Relaxed structures from a DFT study of Sb on Ga's site in GaAs (F-43m); neutral

They can include metastable forms, forms that only their symmetry keeps from distorting, and reference structures, such as a clean host or a free molecule. Many lattices were held, and may come from another functional.

A supercell with the defect (32 As, 31 Ga and 1 Sb atoms), relaxed in r2SCAN:
64
Lattice="0 11.3437 0 -11.3437 0 0 0 0 11.3437" pbc="T T T"
Ga -8.454 2.873 0.003
Ga -2.872 2.873 0.017
Ga -11.334 5.664 0.01
Ga -5.663 5.665 0.009
Ga -8.454 8.456 0.017
Ga -2.871 8.455 0.003
Sb -11.336 11.339 0.009
Ga -5.662 11.336 0.01
As -4.248 1.41 1.429
As -1.409 4.249 1.429
As -7.06 4.267 1.433
As -9.916 7.079 1.429
As -4.265 7.062 1.433
As -7.077 9.917 1.429
As -9.762 1.565 1.583
As -1.562 9.765 1.581
Ga -5.664 2.831 2.847
Ga -8.496 5.663 2.848
Ga -2.829 5.665 2.847
Ga -5.661 8.498 2.848
Ga -11.341 2.873 2.891
Ga -11.327 8.456 2.89
Ga -8.454 11.329 2.891
Ga -2.871 11.343 2.891
As -7.061 1.416 4.283
As -1.409 1.411 4.268
As -4.244 4.245 4.263
As -9.912 4.266 4.284
As -7.081 7.082 4.264
As -1.415 7.063 4.283
As -9.916 9.917 4.267
As -4.265 9.913 4.284
Ga -8.497 2.831 5.681
Ga -2.829 2.83 5.683
Ga -11.335 5.665 5.681
Ga -5.663 5.664 5.682
Ga -8.497 8.498 5.683
Ga -2.829 8.498 5.681
Ga -11.335 11.336 5.682
Ga -5.664 11.337 5.681
As -9.916 1.41 7.097
As -4.265 1.415 7.079
As -7.081 4.246 7.1
As -1.414 4.267 7.079
As -9.912 7.062 7.08
As -4.244 7.082 7.1
As -7.061 9.913 7.08
As -1.409 9.917 7.097
Ga -5.661 2.83 8.516
Ga -11.328 2.873 8.472
Ga -8.497 5.665 8.515
Ga -2.829 5.663 8.516
Ga -11.341 8.455 8.474
Ga -5.664 8.498 8.515
Ga -8.454 11.342 8.474
Ga -2.872 11.328 8.472
As -1.566 1.567 9.779
As -9.764 9.765 9.783
As -7.077 1.411 9.935
As -9.916 4.249 9.935
As -4.265 4.266 9.931
As -7.062 7.063 9.93
As -1.409 7.078 9.935
As -4.248 9.917 9.935

A supercell with the defect (108 As, 107 Ga and 1 Sb atoms), relaxed in r2SCAN:
216
Lattice="0 17.0155 0 -17.0155 0 0 0 0 17.0155" pbc="T T T"
Ga -8.511 2.839 0.003
Ga -14.146 2.87 0.027
Ga -2.915 2.907 0.009
Ga -11.324 5.691 0.003
Ga -5.702 5.705 -0.001
Ga -0.003 5.675 0.003
Ga -14.177 8.505 0.003
Ga -8.502 8.513 0.001
Ga -2.84 8.506 0.001
Ga -11.311 11.314 -0.001
Ga -14.109 14.1 0.009
Ga -8.509 14.176 0.001
Ga -11.341 17.013 0.003
As -9.926 1.417 1.422
As -4.271 1.427 1.418
As -12.731 4.285 1.427
As -7.096 4.261 1.419
As -1.423 4.258 1.423
As -15.598 7.089 1.422
As -9.913 7.102 1.424
As -4.26 7.094 1.422
As -12.754 9.92 1.419
As -7.088 9.927 1.42
As -1.418 9.922 1.419
As -15.588 12.744 1.418
As -9.922 12.756 1.422
As -4.259 12.756 1.412
As -12.758 15.592 1.423
As -7.093 15.597 1.419
As -1.49 15.525 1.49
As -15.435 1.58 1.658
Ga -8.509 -0.001 2.84
Ga -11.335 2.84 2.844
Ga -5.684 2.844 2.843
Ga -14.175 5.68 2.844
Ga -8.506 5.677 2.841
Ga -2.841 5.678 2.841
Ga -11.338 8.509 2.841
Ga -5.67 8.514 2.839
Ga -0.001 8.506 2.84
Ga -14.172 11.331 2.843
Ga -8.501 11.346 2.839
Ga -2.832 11.346 2.832
Ga -11.338 14.175 2.841
Ga -5.669 14.183 2.832
Ga -2.856 0.03 2.856
Ga -0.009 2.906 2.915
Ga -16.985 14.159 2.857
Ga -14.109 17.006 2.915
As -12.715 1.424 4.303
As -7.096 1.42 4.259
As -1.418 1.427 4.271
As -15.591 4.301 4.303
As -9.921 4.26 4.26
As -4.258 4.256 4.258
As -12.756 7.094 4.26
As -7.088 7.095 4.256
As -1.422 7.094 4.26
As -15.595 9.919 4.26
As -9.92 9.928 4.256
As -4.252 9.932 4.252
As -12.759 12.758 4.258
As -7.083 12.763 4.252
As -1.412 12.756 4.259
As -15.588 15.597 4.271
As -9.922 15.594 4.26
As -4.259 15.604 4.259
Ga -17.013 0.002 5.683
Ga -11.311 0.001 5.701
Ga -5.677 0.004 5.677
Ga -14.175 2.84 5.682
Ga -8.509 2.84 5.679
Ga -2.843 2.844 5.684
Ga -11.342 5.673 5.677
Ga -5.674 5.678 5.674
Ga 0.002 5.705 5.702
Ga -14.175 8.507 5.679
Ga -8.506 8.509 5.674
Ga -2.838 8.514 5.67
Ga -17.011 11.338 5.677
Ga -11.338 11.342 5.674
Ga -5.669 11.347 5.669
Ga -14.172 14.173 5.684
Ga -8.501 14.177 5.67
Ga -2.832 14.183 5.669
As -15.595 1.42 7.096
As -9.915 1.424 7.11
As -4.259 1.42 7.096
As -12.758 4.257 7.098
As -7.091 4.26 7.091
As -1.419 4.261 7.096
As -15.591 7.101 7.11
As -9.924 7.091 7.092
As -4.256 7.095 7.088
As -12.756 9.925 7.091
As -7.087 9.928 7.087
As -1.42 9.927 7.088
As -15.595 12.756 7.096
As -9.92 12.76 7.088
As -4.252 12.763 7.083
As -12.754 15.596 7.096
As -7.088 15.595 7.088
As -1.418 15.597 7.093
Ga -8.502 -0.001 8.502
Ga -2.84 -0.001 8.509
Ga -11.346 2.837 8.516
Ga -5.679 2.84 8.509
Ga -0.002 2.839 8.511
Ga -14.178 5.669 8.516
Ga -8.511 5.672 8.511
Ga -2.841 5.677 8.506
Ga -11.343 8.505 8.511
Ga -5.674 8.509 8.506
Ga 0 8.513 8.502
Ga -14.175 11.337 8.509
Ga -8.506 11.342 8.506
Ga -2.838 11.346 8.502
Ga -11.338 14.175 8.506
Ga -5.67 14.177 8.501
Ga -0.001 14.176 8.51
Ga -14.177 17.013 8.511
As -12.765 1.417 9.931
As -7.11 1.424 9.915
As -1.421 1.417 9.926
As -15.598 4.25 9.931
As -9.93 4.255 9.93
As -4.26 4.26 9.921
As -12.761 7.085 9.93
As -7.092 7.091 9.925
As -1.424 7.102 9.913
As -15.591 9.906 9.914
As -9.924 9.923 9.925
As -4.256 9.928 9.92
As -12.756 12.755 9.921
As -7.088 12.76 9.92
As -1.422 12.756 9.922
As -15.598 15.594 9.926
As -9.913 15.592 9.913
As -4.26 15.594 9.922
Ga -5.701 0.001 11.311
Ga -8.516 2.837 11.347
Ga -2.844 2.841 11.335
Ga -11.348 5.667 11.348
Ga -5.677 5.673 11.342
Ga -0.003 5.691 11.324
Ga -14.178 8.5 11.346
Ga -8.511 8.505 11.343
Ga -2.841 8.509 11.338
Ga -11.342 11.339 11.342
Ga -5.674 11.342 11.338
Ga 0.002 11.314 11.311
Ga -14.175 14.172 11.335
Ga -8.506 14.175 11.338
Ga -2.841 14.175 11.338
Ga -11.324 17.013 11.324
Ga -0.003 17.013 11.341
Ga -14.188 2.827 11.356
As -4.303 1.424 12.714
As -1.427 4.285 12.731
As -15.591 12.712 12.714
As -12.731 15.588 12.731
As -15.61 1.405 12.779
As -9.931 1.417 12.765
As -12.768 4.247 12.768
As -7.098 4.257 12.759
As -15.598 7.084 12.765
As -9.93 7.085 12.761
As -4.26 7.095 12.756
As -12.758 9.918 12.759
As -7.091 9.925 12.756
As -1.419 9.92 12.754
As -9.921 12.755 12.756
As -4.258 12.758 12.759
As -7.096 15.596 12.754
As -1.423 15.592 12.758
Ga -0.027 2.87 14.146
Ga -0.009 14.1 14.109
Ga -14.146 16.988 14.146
Ga -2.915 17.006 14.109
Ga -11.356 2.827 14.188
Ga -5.682 2.84 14.175
Ga -14.188 5.66 14.188
Ga -8.516 5.669 14.178
Ga -2.844 5.68 14.175
Ga -11.346 8.5 14.178
Ga -5.679 8.507 14.175
Ga -0.002 8.505 14.177
Ga -14.175 11.334 14.175
Ga -8.509 11.337 14.175
Ga -2.843 11.331 14.172
Ga -11.335 14.172 14.175
Ga -5.684 14.172 14.172
Ga -8.511 17.013 14.177
As -1.658 1.581 15.435
As -15.435 15.357 15.435
As -12.779 1.405 15.61
As -7.096 1.42 15.595
As -15.61 4.237 15.61
As -9.931 4.25 15.599
As -4.303 4.301 15.591
As -12.765 7.084 15.599
As -7.11 7.101 15.592
As -1.421 7.089 15.598
As -15.595 9.919 15.595
As -9.914 9.906 15.591
As -4.259 9.919 15.596
As -12.714 12.712 15.591
As -1.418 12.744 15.588
As -7.096 12.756 15.596
As -9.926 15.594 15.598
As -4.271 15.597 15.588
Sb -16.943 0.073 16.941
Ga -5.683 0.002 17.013
Ga -17.013 11.332 17.013
Ga -5.677 11.338 17.011
Ga -2.857 14.159 16.985

A supercell with the defect (32 As, 31 Ga and 1 Sb atoms), relaxed in HSE06 with r2SCAN's correction to the forces for the k-mesh:
64
Lattice="0 11.3332 0 -11.3332 0 0 0 0 11.3332" pbc="T T T"
Ga -8.463 2.87 0.015
Ga -2.897 2.879 0.016
Ga -5.656 5.678 0.001
Ga -0.006 5.656 0.006
Ga -8.454 8.435 0.016
Ga -5.676 11.327 0.006
As -4.263 1.414 1.422
As -1.424 4.246 1.424
As -7.057 4.277 1.422
As -9.919 7.07 1.422
As -4.249 7.084 1.419
As -7.087 9.91 1.424
As -1.472 9.861 1.473
As -9.762 1.571 1.613
Ga -5.672 2.836 2.842
Ga -8.497 5.66 2.842
Ga -2.837 5.671 2.836
Ga -5.662 8.497 2.836
Ga -2.851 0.009 2.852
Ga -0.016 2.879 2.898
Ga -11.323 8.481 2.852
Ga -8.454 11.317 2.898
As -1.42 7.085 4.249
As -4.249 9.914 4.249
As -7.064 1.423 4.277
As -1.422 1.414 4.264
As -9.911 4.27 4.277
As -4.25 4.253 4.251
As -7.08 7.083 4.251
As -9.919 9.911 4.263
Ga -8.507 2.827 5.677
Ga -2.842 2.836 5.673
Ga -5.671 5.662 5.671
Ga -0.003 5.678 5.655
Ga -8.497 8.491 5.673
Ga -2.836 8.497 5.662
Ga -5.656 11.332 5.655
Ga -0.006 11.327 5.677
As -9.924 1.409 7.095
As -4.277 1.422 7.063
As -7.088 4.245 7.089
As -1.422 4.276 7.057
As -9.911 7.056 7.063
As -4.25 7.083 7.081
As -7.056 9.911 7.057
As -1.423 9.909 7.087
Ga -5.677 2.826 8.507
Ga -0.014 2.87 8.463
Ga -8.507 5.656 8.506
Ga -2.842 5.66 8.497
Ga -0.016 8.435 8.454
Ga -5.672 8.491 8.497
Ga -8.463 11.318 8.464
Ga -2.898 11.317 8.454
As -1.613 1.573 9.76
As -9.761 9.719 9.761
As -7.095 1.409 9.925
As -9.924 4.238 9.925
As -4.277 4.269 9.911
As -7.064 7.057 9.911
As -1.422 7.07 9.919
As -4.262 9.911 9.919
Sb -11.253 0.079 11.253
Ga -2.851 8.481 11.325

A supercell with the defect (32 As, 31 Ga and 1 Sb atoms), relaxed in HSE06 with r2SCAN's correction to the forces for the k-mesh:
64
Lattice="0 11.3332 0 -11.3332 0 0 0 0 11.3332" pbc="T T T"
Ga -5.667 0 0
Sb 0 0 0
Ga -2.877 2.876 0.007
Ga -5.667 5.666 0
Ga 0 5.666 0
Ga -8.457 8.456 0.007
As -4.253 1.418 1.417
As -7.064 4.269 1.421
As -1.417 4.253 1.417
As -9.916 7.081 1.417
As -4.269 7.065 1.421
As -7.08 9.916 1.417
As -9.767 1.566 1.565
As -1.565 9.768 1.565
Ga -5.668 2.835 2.835
Ga -8.498 5.665 2.835
Ga -2.835 5.668 2.835
Ga -5.666 8.498 2.835
Ga -2.877 0.006 2.877
Ga -0.007 2.876 2.877
Ga -11.327 8.456 2.877
Ga -8.457 11.326 2.877
As -4.249 4.25 4.249
As -7.083 7.084 4.249
As -7.064 1.422 4.269
As -1.417 1.418 4.253
As -9.911 4.269 4.269
As -1.421 7.065 4.269
As -9.916 9.916 4.253
As -4.269 9.912 4.269
Ga -5.667 0 5.667
Ga 0 0 5.667
Ga -8.498 2.835 5.666
Ga -2.835 2.835 5.668
Ga -5.667 5.666 5.667
Ga 0 5.666 5.667
Ga -8.498 8.498 5.668
Ga -2.835 8.498 5.666
As -9.916 1.418 7.08
As -4.269 1.422 7.064
As -7.083 4.25 7.083
As -1.421 4.269 7.064
As -9.911 7.065 7.064
As -4.249 7.084 7.083
As -7.064 9.912 7.064
As -1.417 9.916 7.08
Ga -8.457 0.006 8.457
Ga -5.666 2.835 8.498
Ga -11.327 2.876 8.457
Ga -8.498 5.668 8.498
Ga -2.835 5.665 8.498
Ga -5.668 8.498 8.498
Ga -0.007 8.456 8.457
Ga -2.877 11.326 8.457
As -1.565 1.566 9.767
As -9.767 9.768 9.767
As -7.08 1.418 9.916
As -9.916 4.253 9.916
As -4.269 4.269 9.911
As -7.064 7.065 9.911
As -1.417 7.081 9.916
As -4.253 9.916 9.916
Ga -8.457 2.876 11.327
Ga -2.877 8.456 11.327

A supercell with the defect (32 As, 31 Ga and 1 Sb atoms), relaxed in PBEsol with r2SCAN's correction to the forces for the k-mesh:
64
Lattice="0 11.3667 0 -11.3667 0 0 0 0 11.3667" pbc="T T T"
Ga -5.742 5.625 0.012
Sb -0.265 11.101 0.265
As -4.243 1.45 1.395
As -9.888 1.479 1.375
As -7.14 4.227 1.446
As -1.405 4.294 1.406
As -4.318 7.049 1.369
As -9.917 7.124 1.395
As -7.073 9.961 1.406
As -2.091 9.275 2.092
Ga -8.494 0.017 2.821
Ga -11.35 2.872 2.821
Ga -5.657 2.851 2.835
Ga -8.516 5.71 2.835
Ga -2.828 5.727 2.827
Ga -5.64 8.54 2.827
Ga -2.886 0.049 2.887
Ga -11.317 8.48 2.887
As -1.395 1.45 4.243
As -4.24 4.284 4.241
As -7.082 7.126 4.241
As -9.917 9.972 4.243
As -7.079 1.432 4.253
As -9.936 4.288 4.253
As -1.369 7.049 4.318
As -4.318 9.998 4.318
Ga -8.494 2.873 5.643
Ga -2.827 8.54 5.64
Ga -11.351 0.015 5.66
Ga -2.835 2.851 5.657
Ga -0.013 5.625 5.741
Ga -5.662 5.704 5.662
Ga -8.516 8.532 5.657
Ga -5.742 11.354 5.741
As -9.917 1.449 7.058
As -4.253 1.431 7.079
As -1.446 4.226 7.141
As -7.08 4.286 7.081
As -9.936 7.113 7.079
As -4.24 7.126 7.083
As -7.14 9.921 7.14
As -1.405 9.961 7.073
Ga -2.82 0.016 8.494
Ga -8.494 0.069 8.495
Ga -11.297 2.872 8.495
Ga -5.642 2.872 8.494
Ga -8.494 5.724 8.494
Ga -2.835 5.709 8.516
Ga -11.349 8.546 8.494
Ga -5.657 8.532 8.515
As -7.057 1.45 9.918
As -1.375 1.48 9.887
As -9.917 4.309 9.918
As -4.253 4.287 9.936
As -7.079 7.114 9.935
As -1.395 7.124 9.917
As -9.887 9.991 9.887
As -4.242 9.971 9.917
Ga -8.494 2.872 11.298
Ga -2.886 8.48 11.318
Ga -5.659 0.015 11.351
Ga -2.82 2.872 11.35
Ga -11.351 5.707 11.352
Ga -8.494 8.546 11.35

A supercell with the defect (32 As, 31 Ga and 1 Sb atoms), relaxed in PBEsol with r2SCAN's correction to the forces for the k-mesh:
64
Lattice="0 11.3667 0 -11.3667 0 0 0 0 11.3667" pbc="T T T"
Ga -5.684 0 0
Sb 0 0 0
Ga -2.886 2.885 0.015
Ga -5.684 5.683 0
Ga 0 5.683 0
Ga -8.482 8.481 0.015
As -4.268 1.422 1.422
As -7.087 4.28 1.426
As -1.422 4.269 1.422
As -9.944 7.098 1.422
As -4.279 7.088 1.426
As -7.098 9.945 1.422
As -9.804 1.562 1.562
As -1.562 9.805 1.562
Ga -5.686 2.844 2.845
Ga -8.522 5.681 2.845
Ga -2.845 5.685 2.845
Ga -5.681 8.522 2.845
Ga -2.886 0.014 2.886
Ga -0.015 2.885 2.886
Ga -11.353 8.481 2.886
Ga -8.482 11.352 2.886
As -7.087 1.427 4.279
As -1.422 1.422 4.268
As -9.94 4.28 4.279
As -4.262 4.263 4.262
As -7.104 7.105 4.262
As -1.426 7.088 4.279
As -9.944 9.945 4.268
As -4.279 9.94 4.279
Ga -5.684 0 5.684
Ga 0 0 5.684
Ga -8.522 2.844 5.681
Ga -2.845 2.844 5.686
Ga -5.684 5.683 5.684
Ga 0 5.683 5.684
Ga -8.522 8.522 5.686
Ga -2.845 8.522 5.681
As -9.944 1.422 7.098
As -4.279 1.427 7.087
As -7.104 4.263 7.104
As -1.426 4.28 7.087
As -9.94 7.088 7.087
As -4.262 7.105 7.104
As -7.087 9.94 7.087
As -1.422 9.945 7.098
Ga -8.482 0.014 8.482
Ga -5.681 2.844 8.522
Ga -11.353 2.885 8.482
Ga -8.522 5.685 8.522
Ga -2.845 5.681 8.522
Ga -5.686 8.522 8.522
Ga -0.015 8.481 8.482
Ga -2.886 11.352 8.482
As -1.562 1.562 9.804
As -9.804 9.805 9.804
As -7.098 1.422 9.944
As -9.944 4.269 9.944
As -4.279 4.28 9.94
As -7.087 7.088 9.94
As -1.422 7.098 9.944
As -4.268 9.945 9.944
Ga -8.482 2.885 11.353
Ga -2.886 8.481 11.353
